Relaxed structures: Bi2Ru2O7

One point defect at a time was put into Bi2Ru2O7: Bi-on-Ru antisite; H interstitial. The perfect cell has 44 atoms. Its lattice was held, and the atoms relaxed.

Bi2Ru2O7 (I41/amd), relaxed in r2SCAN (VASP):
{"group": "I4_1/amd", "origin": 2, "cell": {"a": 7.279, "c": 10.295}, "sites": [["Bi", "8d", 0, 0, 0.5], ["O", "4b", 0, 0.25, 0.375], ["O", "8e", 0, 0.25, 0.078], ["O", "16g", 0.2039, 0.0461, 0.875], ["Ru", "8c", 0, 0, 0]]}

Bi2Ru2O7 (I41/amd), relaxed in LDA (VASP):
{"group": "I4_1/amd", "origin": 2, "cell": {"a": 7.196, "c": 10.176}, "sites": [["Bi", "8d", 0, 0, 0.5], ["O", "4b", 0, 0.25, 0.375], ["O", "8e", 0, 0.25, 0.0777], ["O", "16g", 0.2035, 0.0465, 0.875], ["Ru", "8c", 0, 0, 0]]}

A neutral Bi-on-Ru antisite in Bi2Ru2O7 (I41/amd), 44-atom cell, relaxed in r2SCAN (VASP):
{"group": "P2/m", "cell": {"a": 7.279, "b": 7.279, "c": 10.295, "beta": 90.0}, "sites": [["Bi", "1b", 0, 0.5, 0], ["Bi", "1c", 0, 0, 0.5], ["Bi", "1d", 0.5, 0, 0], ["Bi", "1e", 0.5, 0.5, 0], ["Bi", "1g", 0.5, 0, 0.5], ["Bi", "4o", 0.2481, 0.2543, 0.2559], ["O", "2m", 0.2275, 0, 0.1039], ["O", "2m", 0.2519, 0, 0.3768], ["O", "2m", 0.2585, 0, 0.6732], ["O", "2n", 0.2365, 0.5, 0.8199], ["O", "2n", 0.2462, 0.5, 0.1239], ["O", "2n", 0.2501, 0.5, 0.4256], ["O", "4o", 0.0498, 0.2927, 0.6227], ["O", "4o", 0.0693, 0.2039, 0.8832], ["O", "4o", 0.454, 0.2952, 0.6207], ["O", "4o", 0.4665, 0.2321, 0.8614], ["Ru", "1a", 0, 0, 0], ["Ru", "1f", 0, 0.5, 0.5], ["Ru", "1h", 0.5, 0.5, 0.5], ["Ru", "4o", 0.2513, 0.2538, 0.7462]]}

A neutral Bi-on-Ru antisite in Bi2Ru2O7 (I41/amd), 44-atom cell, relaxed in LDA (VASP):
{"group": "P2/m", "cell": {"a": 7.196, "b": 7.196, "c": 10.176, "beta": 90.0}, "sites": [["Bi", "1b", 0, 0.5, 0], ["Bi", "1c", 0, 0, 0.5], ["Bi", "1d", 0.5, 0, 0], ["Bi", "1e", 0.5, 0.5, 0], ["Bi", "1g", 0.5, 0, 0.5], ["Bi", "4o", 0.2457, 0.2544, 0.2557], ["O", "2m", 0.2264, 0, 0.1043], ["O", "2m", 0.2519, 0, 0.3764], ["O", "2m", 0.2574, 0, 0.6727], ["O", "2n", 0.2367, 0.5, 0.8203], ["O", "2n", 0.2467, 0.5, 0.1238], ["O", "2n", 0.2503, 0.5, 0.4262], ["O", "4o", 0.0493, 0.2934, 0.6225], ["O", "4o", 0.0671, 0.2041, 0.8822], ["O", "4o", 0.4528, 0.2952, 0.6202], ["O", "4o", 0.4657, 0.233, 0.8606], ["Ru", "1a", 0, 0, 0], ["Ru", "1f", 0, 0.5, 0.5], ["Ru", "1h", 0.5, 0.5, 0.5], ["Ru", "4o", 0.2515, 0.2539, 0.7459]]}

A neutral H interstitial in Bi2Ru2O7 (I41/amd), 44-atom cell, relaxed in r2SCAN (VASP):
45
Lattice="-3.6397 5.1473 3.6397 -3.6397 -5.1473 3.6397 7.2794 0 7.2794" pbc="T T T"
O -0.056 0.02 0.054
Bi -0.052 -1.291 1.869
O 2.177 -0.009 2.246
O -1.522 2.543 2.155
Bi -1.858 -3.846 3.676
O -0.038 -2.58 3.674
O -0.041 0.473 3.669
Ru -1.859 1.266 3.685
Ru 1.781 1.281 3.674
O -3.673 2.102 3.673
O -1.495 2.559 5.132
O -5.166 -0.01 5.167
O -2.198 -0.002 5.159
O 2.085 -0.002 5.178
O 1.479 2.565 5.187
Ru 3.513 -1.354 5.508
Ru -3.662 -1.284 5.488
Bi -0.066 -1.279 5.486
Ru -0.041 3.847 5.481
O -2.2 -2.581 5.829
O 2.03 -2.54 5.798
Ru 1.788 -3.794 7.234
O -0.047 -3.017 7.31
O -3.671 -0.518 7.308
O 3.585 -0.533 7.298
O -0.036 -0.007 7.314
Bi -1.864 1.256 7.272
Bi 1.793 1.263 7.305
O 3.585 2.605 7.349
O -0.044 2.989 7.312
Bi 5.465 1.348 7.453
H 1.559 4.354 7.797
O 1.463 4.96 8.559
O 2.138 -2.579 8.745
O 5.128 -2.585 8.833
Bi -0.025 -1.307 9.122
Ru 3.6 -1.308 9.111
Bi 3.739 3.813 9.212
O -2.16 -0.003 9.427
O 5.109 -0.017 9.448
O 2.154 -0.012 9.498
O 1.382 2.541 9.498
O 3.611 -2.136 10.947
O -0.037 0.534 10.916
Ru 1.765 1.284 10.941

A neutral H interstitial in Bi2Ru2O7 (I41/amd), 44-atom cell, relaxed in LDA (VASP):
45
Lattice="-3.5979 5.0882 3.5979 -3.5979 -5.0882 3.5979 7.1958 0 7.1958" pbc="T T T"
Bi -0.027 -1.276 1.847
O -1.491 2.517 2.148
O -2.16 -0.012 2.162
O 2.122 -0.008 2.191
Bi -1.825 -3.82 3.646
O -0.033 -2.551 3.636
O -3.629 -2.088 3.631
O -0.038 0.468 3.631
Ru -1.838 1.255 3.641
Ru 1.763 1.269 3.637
O -3.629 2.063 3.637
O -5.092 -0.007 5.101
O -2.17 -0.003 5.102
O 2.075 -0.006 5.106
O -1.488 2.538 5.082
O 1.443 2.535 5.108
Ru -3.624 -1.27 5.427
Bi -0.068 -1.262 5.423
Ru 3.483 -1.333 5.447
Ru -0.033 3.802 5.424
O 2.02 -2.512 5.743
O -2.172 -2.55 5.765
Ru 1.77 -3.756 7.161
O -0.043 -3.002 7.224
O -3.635 -0.499 7.23
O 3.553 -0.514 7.219
O -0.031 -0.008 7.234
O 7.141 0.016 7.244
Bi -1.841 1.244 7.194
Bi 1.78 1.241 7.234
O -0.036 2.972 7.231
O 3.549 2.567 7.26
Bi 5.397 1.331 7.36
H 1.48 4.299 7.64
O 1.452 4.891 8.449
O 2.111 -2.553 8.661
O 5.049 -2.555 8.712
Bi -0.009 -1.288 9.023
Ru 3.568 -1.291 9.017
Bi 3.659 3.782 9.088
O -2.142 -0.006 9.337
O 2.114 -0.011 9.373
O 1.386 2.514 9.382
O -0.032 0.51 10.8
Ru 1.756 1.269 10.827
